Relaxed structures from a DFT study of B on O's site in Si2ON2 (Cmc21)

They can include metastable forms and reference structures, such as a clean host or a free molecule. Learned potentials proposed many of the starting structures, and made any amorphous part.

A periodic cell (BN32O15Si32, charge +1), relaxed in DD-RSH-CAM:
80
Lattice="8.8846 -5.5009 0 -8.8846 -5.5009 0 0 -5.5009 -9.712" pbc="T T T"
Si -1.573 -10.209 -9.691
Si 1.566 -10.21 -9.69
Si -2.854 -7.486 -9.699
Si 2.848 -7.482 -9.699
O -4.461 -12.712 -9.617
O 4.456 -12.715 -9.616
O -0.003 -9.955 -9.456
N -2.491 -14.409 -8.912
N 2.483 -14.411 -8.913
N -6.783 -11.682 -8.894
N -2.01 -11.689 -8.932
N 2.004 -11.69 -8.931
N 6.774 -11.684 -8.895
N -2.46 -8.956 -8.92
N 2.454 -8.955 -8.924
Si -1.578 -11.824 -7.277
Si 1.572 -11.823 -7.277
Si -2.867 -9.082 -7.256
Si 2.861 -9.081 -7.26
Si -1.598 -6.322 -7.272
Si 1.592 -6.323 -7.271
Si -6.017 -9.067 -7.249
Si 6.011 -9.068 -7.248
O -0.003 -6.562 -7.169
O -0.003 -12.079 -7.094
O -4.443 -9.327 -7.046
O 4.437 -9.326 -7.046
N -2.44 -13.08 -6.5
N 2.435 -13.08 -6.499
N -6.902 -10.333 -6.507
N -1.978 -10.338 -6.493
N 1.972 -10.337 -6.495
N 6.896 -10.334 -6.506
N -2.463 -7.585 -6.499
N 2.457 -7.586 -6.498
Si -2.924 -7.426 -4.858
Si 2.918 -7.425 -4.858
Si -1.577 -4.714 -4.854
Si 1.57 -4.714 -4.855
Si -1.571 -10.144 -4.842
Si 1.565 -10.145 -4.844
Si -6.081 -7.432 -4.841
Si 6.075 -7.434 -4.842
O -0.003 -9.82 -4.623
O -4.504 -7.154 -4.641
O 4.499 -7.155 -4.642
O -0.003 -4.526 -4.645
N -1.881 -11.677 -4.067
N 1.875 -11.677 -4.065
N -6.526 -8.907 -4.087
N -2.537 -8.931 -4.093
N 2.531 -8.932 -4.096
N 6.519 -8.908 -4.084
N -2.036 -6.183 -4.079
N 2.03 -6.183 -4.078
Si -3.031 -9.015 -2.46
Si 3.025 -9.013 -2.461
Si -1.574 -6.351 -2.437
Si 1.57 -6.35 -2.436
Si -7.176 -6.215 -2.385
Si 7.169 -6.212 -2.386
Si -2.711 -3.551 -2.426
Si 2.704 -3.55 -2.429
O -4.603 -9.104 -2.255
O 4.596 -9.107 -2.254
O -0.002 -6.638 -2.273
O -0.004 -11.347 -1.819
N -2.449 -10.39 -1.659
N 2.438 -10.389 -1.663
N -2.446 -7.606 -1.659
N 2.441 -7.605 -1.657
N -6.654 -7.609 -1.605
N 6.646 -7.606 -1.607
N -1.94 -4.857 -1.649
N 1.934 -4.855 -1.648
B -0.004 -10.497 -0.656
Si -7.043 -4.722 -0.052
Si -2.877 -7.433 -0.008
Si 2.871 -7.434 -0.007
Si 7.035 -4.722 -0.05

A periodic cell (BN32O15Si32, charge -2, net moment 1 μB), relaxed in DD-RSH-CAM:
80
Lattice="8.8846 -5.5009 0 -8.8846 -5.5009 0 0 -5.5009 -9.712" pbc="T T T"
Si 2.852 -12.975 -9.709
O -4.452 -12.576 -9.651
Si 1.582 -10.214 -9.698
O 4.403 -12.627 -9.612
Si -7.313 -10.215 -9.574
O 0 -9.929 -9.527
N -1.98 -11.69 -8.971
N 6.761 -11.688 -9.017
N -2.488 -8.937 -8.984
N 6.148 -8.932 -8.986
N -6.782 -11.742 -8.893
N 1.949 -11.719 -8.937
N -6.237 -8.972 -8.944
N 2.5 -8.974 -8.937
B -0.099 -15.54 -8.785
Si -1.245 -5.969 -7.541
Si 1.551 -11.853 -7.272
Si -1.601 -11.801 -7.3
Si -5.941 -9.075 -7.27
Si 2.854 -9.086 -7.254
Si 5.962 -9.052 -7.293
Si -2.792 -8.95 -7.282
Si 1.607 -6.316 -7.273
O -0.027 -12.084 -7.066
O 4.408 -9.356 -6.975
O -4.367 -9.258 -7.01
O 0.083 -6.724 -6.919
N -1.951 -10.29 -6.554
N -2.363 -7.475 -6.588
N 2.444 -13.096 -6.505
N -2.521 -13.035 -6.544
N -6.777 -10.359 -6.479
N 1.958 -10.354 -6.508
N 6.861 -10.271 -6.511
N 2.487 -7.6 -6.491
Si -2.822 -7.387 -4.973
Si -1.586 -10.163 -4.886
Si -6.002 -7.434 -4.852
Si 6.01 -7.424 -4.871
Si -1.577 -4.673 -4.893
Si 1.599 -4.697 -4.864
Si 1.569 -10.207 -4.842
Si 2.861 -7.46 -4.839
O -4.424 -7.167 -4.699
O 0.017 -4.437 -4.694
O -0.004 -9.952 -4.64
O 4.435 -7.202 -4.611
N -2.01 -11.653 -4.118
N 1.995 -11.686 -4.06
N -6.437 -8.923 -4.082
N -2.452 -8.886 -4.141
N 2.434 -8.946 -4.066
N 6.447 -8.907 -4.103
N 1.993 -6.186 -4.073
N -1.991 -6.146 -4.103
Si -2.877 -9.04 -2.487
Si -1.591 -6.307 -2.456
Si -2.875 -3.563 -2.454
Si 2.834 -9.114 -2.397
Si -7.337 -6.318 -2.393
Si 1.571 -6.34 -2.422
Si 7.264 -6.292 -2.442
Si 2.84 -3.573 -2.426
O -0.039 -12.076 -2.272
O -4.461 -9.275 -2.27
O 4.43 -9.341 -2.256
O -0.011 -6.554 -2.244
N -2.054 -10.31 -1.715
N -2.452 -7.57 -1.691
N 2.409 -7.617 -1.651
N 6.395 -7.578 -1.698
N -1.989 -4.819 -1.678
N 1.976 -10.36 -1.601
N -6.498 -7.617 -1.64
N 1.999 -4.857 -1.648
Si -2.897 -7.43 -0.035
Si -1.591 -4.684 -0.013
Si 7.199 -4.65 0
Si 2.884 -1.966 0
Si -2.917 -1.946 -0.03

A periodic cell (BN32O15Si32, charge +3), relaxed in r2SCAN:
80
Lattice="8.8846 -5.5009 0 -8.8846 -5.5009 0 0 -5.5009 -9.712" pbc="T T T"
O -0.003 -9.834 -9.461
O -4.528 -12.534 -9.411
O 4.524 -12.532 -9.415
N -1.4 -6.265 -9.102
N 1.389 -6.262 -9.102
N -2.41 -14.397 -8.967
N 2.404 -14.398 -8.969
N -1.992 -11.65 -8.95
N -2.469 -8.917 -8.956
N 2.459 -8.918 -8.959
N 1.985 -11.65 -8.946
Si -1.582 -11.787 -7.281
Si 1.575 -11.788 -7.277
Si -6.07 -9.056 -7.286
Si -2.913 -9.075 -7.289
Si 2.906 -9.072 -7.292
Si 6.064 -9.055 -7.285
Si -1.506 -6.358 -7.219
Si 1.503 -6.359 -7.219
O -0.004 -12.082 -7.079
O -4.495 -9.393 -7.119
O 4.488 -9.392 -7.12
O -0.002 -6.781 -6.829
N -7.004 -10.321 -6.584
N 6.999 -10.32 -6.584
N -2.578 -7.522 -6.585
N 2.573 -7.522 -6.581
N -2.459 -13.058 -6.521
N 2.454 -13.06 -6.52
N -1.982 -10.293 -6.505
N 1.977 -10.291 -6.508
Si -6.066 -7.4 -4.851
Si -2.937 -7.379 -4.876
Si 2.93 -7.377 -4.872
Si 6.059 -7.401 -4.852
Si -1.567 -4.661 -4.872
Si 1.56 -4.661 -4.873
Si -1.566 -10.113 -4.847
Si 1.559 -10.116 -4.849
O -0.003 -9.75 -4.612
O -4.503 -7.031 -4.602
O 4.497 -7.03 -4.601
O -0.003 -4.328 -4.617
N -1.837 -11.672 -4.059
N 1.83 -11.672 -4.056
N -6.391 -8.924 -4.122
N -2.548 -8.895 -4.116
N 2.54 -8.898 -4.119
N 6.384 -8.925 -4.12
N -1.964 -6.167 -4.13
N 1.956 -6.165 -4.128
Si -1.572 -6.314 -2.454
Si 1.566 -6.316 -2.452
Si -2.871 -3.599 -2.458
Si 2.864 -3.599 -2.459
Si -2.912 -9.012 -2.444
Si 2.904 -9.012 -2.446
Si -7.221 -6.255 -2.377
Si 7.215 -6.253 -2.379
O -4.456 -9.406 -2.156
O 4.448 -9.405 -2.156
O -0.003 -6.684 -2.205
N -1.903 -10.221 -1.676
N 1.898 -10.223 -1.676
N -6.395 -7.563 -1.685
N 6.389 -7.562 -1.689
N -2.553 -7.514 -1.675
N 2.547 -7.516 -1.672
N -1.916 -4.798 -1.691
N 1.91 -4.797 -1.692
O -0.005 -1.045 -1.514
Si -1.319 -9.928 -0.077
Si 1.314 -9.931 -0.077
B -0.006 -0.987 -0.051
Si -2.924 -7.362 -0.002
Si 2.918 -7.36 0
Si -1.567 -4.676 -0.015
Si 1.56 -4.679 -0.016
Si -2.837 -1.968 -0.027
Si 2.832 -1.966 -0.023

A periodic cell (BN32O15Si32, charge -2, atomic moments summing to 0.4 μB), relaxed in r2SCAN:
80
Lattice="8.8846 -5.5009 0 -8.8846 -5.5009 0 0 -5.5009 -9.712" pbc="T T T"
Si 2.92 -12.948 -9.701
Si 1.582 -10.211 -9.688
Si -2.851 -7.419 -9.69
O -4.472 -12.473 -9.622
Si -7.297 -10.161 -9.609
O 4.464 -12.508 -9.534
O 0.005 -9.882 -9.464
N 6.929 -11.65 -9.055
N -1.948 -11.713 -8.98
N -6.166 -8.972 -8.964
N -2.51 -8.953 -8.981
N 6.057 -8.95 -9.015
B -0.085 -15.29 -8.917
N -6.848 -11.718 -8.914
N 1.951 -11.726 -8.939
N 2.53 -8.968 -8.941
Si -0.986 -5.617 -7.723
Si 1.559 -11.887 -7.271
Si -1.587 -11.834 -7.3
Si -5.914 -9.109 -7.273
Si 5.928 -9.062 -7.306
Si -2.832 -9.01 -7.263
Si 1.639 -6.335 -7.265
Si 2.852 -9.117 -7.249
O -0.017 -12.207 -7.034
O -4.382 -9.526 -7.01
O 0.062 -6.659 -6.984
O 4.398 -9.464 -6.909
N -2.58 -13.036 -6.566
N -1.893 -10.315 -6.565
N 6.935 -10.234 -6.563
N -2.569 -7.552 -6.565
N 2.522 -13.101 -6.515
N 1.901 -10.356 -6.52
N -6.84 -10.345 -6.494
N 2.518 -7.604 -6.499
Si -2.885 -7.421 -4.969
Si -1.592 -10.162 -4.885
Si 6.01 -7.433 -4.875
Si -1.589 -4.707 -4.906
Si 1.579 -4.702 -4.86
Si 1.544 -10.199 -4.839
Si 2.87 -7.46 -4.83
Si -6.012 -7.434 -4.832
O -0.017 -9.851 -4.581
O 4.438 -7.138 -4.565
O -0.001 -4.408 -4.641
O -4.46 -7.102 -4.537
N -1.958 -11.688 -4.135
N 1.918 -11.704 -4.08
N 2.476 -8.964 -4.078
N -6.436 -8.94 -4.086
N -2.523 -8.927 -4.14
N 6.406 -8.94 -4.124
N -1.979 -6.187 -4.123
N 1.96 -6.204 -4.082
Si -2.922 -9.048 -2.496
Si -1.588 -6.336 -2.468
Si 2.866 -9.118 -2.402
Si 1.568 -6.363 -2.416
Si -7.352 -6.316 -2.397
Si 7.254 -6.311 -2.443
Si -2.856 -3.581 -2.447
Si 2.81 -3.582 -2.42
O -0.049 -12.094 -2.196
O 4.452 -9.415 -2.216
O -4.496 -9.334 -2.205
O -0.011 -6.667 -2.213
N -2.067 -10.311 -1.751
N -2.498 -7.572 -1.7
N 2.486 -7.601 -1.656
N 6.386 -7.585 -1.683
N 1.943 -4.857 -1.653
N -1.937 -4.828 -1.688
N 1.972 -10.348 -1.621
N -6.497 -7.607 -1.646
Si 7.192 -4.572 -0.08
Si -2.924 -7.413 -0.039
Si -1.585 -4.686 -0.005
Si 2.87 -1.941 -0.003
